Relaxed structures: BaPtZn3

Films of BaPtZn3 with (010) faces were cut to different thicknesses. Each has the bulk's composition, and bare surfaces. Indices refer to the conventional cell of the ordered crystal (Cmc21). The in-plane lattice was held at the bulk's, and all atoms relaxed.

The (010) surface of BaPtZn3 (Cmc21), 6.0 Å film, relaxed in r2SCAN:
10
Lattice="8.1761 0 0 0 4.3646 0 0 0 16.9032" pbc="T T F"
Zn 5.274 2.182 6.188
Ba 0.214 0 6.418
Zn 3.051 2.182 7.341
Zn 5.068 0 7.788
Pt 6.721 2.182 8.233
Pt 2.633 0 8.67
Zn 0.98 2.182 9.115
Zn 7.139 0 9.562
Ba 4.302 2.182 10.486
Zn 1.186 0 10.715

The (010) surface of BaPtZn3 (Cmc21), 6.0 Å film, relaxed in PBEsol:
10
Lattice="8.1182 0 0 0 4.3195 0 0 0 16.9032" pbc="T T F"
Zn 5.247 2.16 6.173
Ba 0.202 0 6.477
Zn 3.031 2.16 7.321
Zn 5.035 0 7.777
Pt 6.67 2.16 8.238
Pt 2.611 0 8.665
Zn 0.976 2.16 9.126
Zn 7.09 0 9.582
Ba 4.261 2.16 10.426
Zn 1.188 0 10.73

The (010) surface of BaPtZn3 (Cmc21), 18.0 Å film, relaxed in r2SCAN (doubtful: the cells may differ in a second way, such as a distortion that only some of them made, so their differences needn't come from the stated change):
30
Lattice="8.1761 0 0 0 4.3646 0 0 0 28.8762" pbc="T T F"
Zn 5.595 2.182 5.878
Ba 0.276 0 6.124
Zn 3.317 2.182 6.992
Zn 5.192 0 7.552
Pt 2.674 0 8.088
Pt 6.777 2.182 8.073
Zn 1.129 2.182 8.723
Zn 7.229 0 9.375
Zn 1.44 0 10.27
Ba 4.22 2.182 10.36
Ba 7.867 2.182 12.258
Zn 2.532 0 12.535
Zn 4.964 0 13.017
Pt 2.605 2.182 14
Zn 5.171 2.182 14.278
Zn 1.083 0 14.598
Pt 6.693 0 14.877
Zn 0.876 2.182 15.859
Zn 6.62 2.182 16.341
Ba 3.779 0 16.618
Ba 0.132 0 18.516
Zn 5.528 2.182 18.606
Zn 3.14 2.182 19.501
Zn 5.217 0 20.153
Pt 2.689 0 20.803
Pt 6.762 2.182 20.788
Zn 1.104 2.182 21.324
Zn 7.405 0 21.884
Ba 4.364 2.182 22.753
Zn 1.507 0 22.999

The (010) surface of BaPtZn3 (Cmc21), 18.0 Å film, relaxed in PBEsol (doubtful: the cells may differ in a second way, such as a distortion that only some of them made, so their differences needn't come from the stated change):
30
Lattice="8.1182 0 0 0 4.3195 0 0 0 28.8762" pbc="T T F"
Zn 5.559 2.16 5.997
Ba 0.239 0 6.328
Zn 3.293 2.16 7.084
Zn 5.152 0 7.651
Pt 2.646 0 8.199
Pt 6.728 2.16 8.208
Zn 1.123 2.16 8.849
Zn 7.12 0 9.557
Zn 1.421 0 10.377
Ba 4.181 2.16 10.401
Ba 7.84 2.16 12.343
Zn 2.555 0 12.606
Zn 5.035 0 12.875
Pt 2.552 2.16 14.036
Zn 5.11 2.16 14.215
Zn 1.051 0 14.661
Pt 6.611 0 14.84
Zn 0.976 2.16 16.001
Zn 6.614 2.16 16.27
Ba 3.781 0 16.534
Ba 0.122 0 18.476
Zn 5.48 2.16 18.499
Zn 3.061 2.16 19.319
Zn 5.182 0 20.027
Pt 2.669 0 20.669
Pt 6.705 2.16 20.678
Zn 1.092 2.16 21.225
Zn 7.352 0 21.792
Ba 4.299 2.16 22.548
Zn 1.5 0 22.88
